Relaxed structures: GeSi2N4

In GeSi2N4, one Si atom in 8 (site 1 of 2) was replaced by In or Sb. All runs used one cell of 28 atoms, in which the atoms and the lattice relaxed.

Sb substituting for Si (site 1 of 2) in GeSi2N4 (Cc), 1 in 8, spin-polarized, relaxed in PBE (VASP):
28
Lattice="3.7862 5.4493 0.0204 3.9156 -2.7923 -4.8331 -3.8884 2.7149 -4.7663" pbc="T T T"
N 1.87 2.517 -9.317
Si 3.33 2.674 -8.3
Ge -0.43 0.288 -7.869
N 0.281 3.714 -7.317
N 3.159 4.012 -7.185
N 0.897 1.071 -6.843
Si 2.413 0.278 -6.573
Sb 0.389 5.713 -6.494
Si 0.444 2.548 -6.037
Si 6.203 2.711 -6.004
Ge -2.379 3.692 -5.426
Ge 3.342 3.722 -5.35
N -1.037 2.41 -5.061
N 4.727 2.455 -5.053
N 3.775 -2.501 -4.936
N 2.81 0.32 -4.865
N 1.674 3.035 -4.878
N 3.728 5.32 -4.402
N 0.857 5.779 -4.393
Si 4.374 0.89 -4.271
Si -1.381 0.999 -4.028
Si 1.531 0.052 -3.664
Ge 1.279 3.124 -3.059
N 5.724 4.043 -2.797
N -0.328 3.949 -2.655
N 1.355 1.347 -2.488
N -1.538 1.418 -2.306
N 2.56 4.1 -2.155
